Relaxed structures: Mg2SSe

A uniaxial stress strained Mg2SSe along [0001]. Positive strain is tensile. The atoms and the rest of the lattice relaxed, so that the only stress is the imposed one.

Mg2SSe (P3m1), -1% uniaxial strain along [0001], relaxed in PBEsol (VASP):
{"group": "P3m1", "cell": {"a": 4.133, "c": 6.54}, "sites": [["Mg", "1a", 0, 0, 0.0094], ["Mg", "1b", "1/3", "2/3", 0.484], ["S", "1a", 0, 0, 0.3829], ["Se", "1b", "1/3", "2/3", 0.8777]]}

Mg2SSe (P3m1), +1% uniaxial strain along [0001], relaxed in PBEsol (VASP):
{"group": "P3m1", "cell": {"a": 4.106, "c": 6.672}, "sites": [["Mg", "1a", 0, 0, 0.0118], ["Mg", "1b", "1/3", "2/3", 0.4876], ["S", "1a", 0, 0, 0.3796], ["Se", "1b", "1/3", "2/3", 0.875]]}

Mg2SSe (P3m1), +2% uniaxial strain along [0001], relaxed in PBEsol (VASP):
{"group": "P3m1", "cell": {"a": 4.094, "c": 6.738}, "sites": [["Mg", "1a", 0, 0, 0.013], ["Mg", "1b", "1/3", "2/3", 0.4891], ["S", "1a", 0, 0, 0.3782], ["Se", "1b", "1/3", "2/3", 0.8737]]}

Mg2SSe (P3m1), +2% uniaxial strain along [0001], other dimensions held, relaxed in PBEsol (VASP):
{"group": "P3m1", "cell": {"a": 4.119, "c": 6.738}, "sites": [["Mg", "1a", 0, 0, 0.0123], ["Mg", "1b", "1/3", "2/3", 0.4885], ["S", "1a", 0, 0, 0.3787], ["Se", "1b", "1/3", "2/3", 0.8745]]}
